Relaxed structures: BiFeO3

One point defect at a time was put into BiFeO3: O vacancy; Fe vacancy; Bi vacancy. The perfect cell has 30 atoms. Its lattice was held, and the atoms relaxed.

A neutral O vacancy in BiFeO3 (R3c), 30-atom cell, spin-polarized, relaxed in PBE:
29
Lattice="-5.6201 0 0 -2.8101 4.8672 0 0 0 -14.0332" pbc="T T T"
Bi -8.405 4.843 -14.029
O -6.013 4.774 -13.353
O -6.74 2.091 -13.348
O -4.07 2.795 -13.35
Fe -2.796 1.599 -12.471
Bi -5.61 3.204 -11.705
O -1.675 0.499 -10.98
O -4.382 1.194 -10.99
O -2.399 3.138 -11.04
Fe -2.8 4.798 -10.156
Bi -2.813 1.595 -9.336
O -3.865 3.81 -8.68
O -6.89 4.478 -8.679
O -6.105 1.641 -8.501
Fe -5.568 3.367 -7.809
Bi -5.652 0.09 -7.006
O -2.327 0.124 -6.464
O -4.462 2.195 -6.374
Fe -2.895 1.596 -5.387
Bi -5.834 3.175 -4.802
O -3.938 0.446 -3.983
O -1.237 1.205 -4.002
O -3.201 3.121 -4.017
Fe -2.824 4.814 -3.125
Bi -2.819 1.594 -2.317
O -4.333 4.431 -1.663
O -5.178 1.512 -1.643
O -7.291 3.699 -1.649
Fe -5.6 3.221 -0.799
